Relaxed structures: Co5O8

In Co5O8, every O atom was replaced by C, N or S. Each began in the structure of Co5O8, and the atoms and the lattice relaxed within its symmetry.

Co5N8 (F-43m), held on the lattice of Co5O8, spin-polarized, relaxed in PBEsol (GPAW):
{"group": "F-43m", "cell": {"a": 7.958}, "sites": [["Co", "4c", 0.25, 0.25, 0.25], ["Co", "16e", 0.119, 0.119, 0.881], ["N", "16e", 0.124, 0.124, 0.124], ["N", "16e", 0.1491, 0.1491, 0.6491]]}
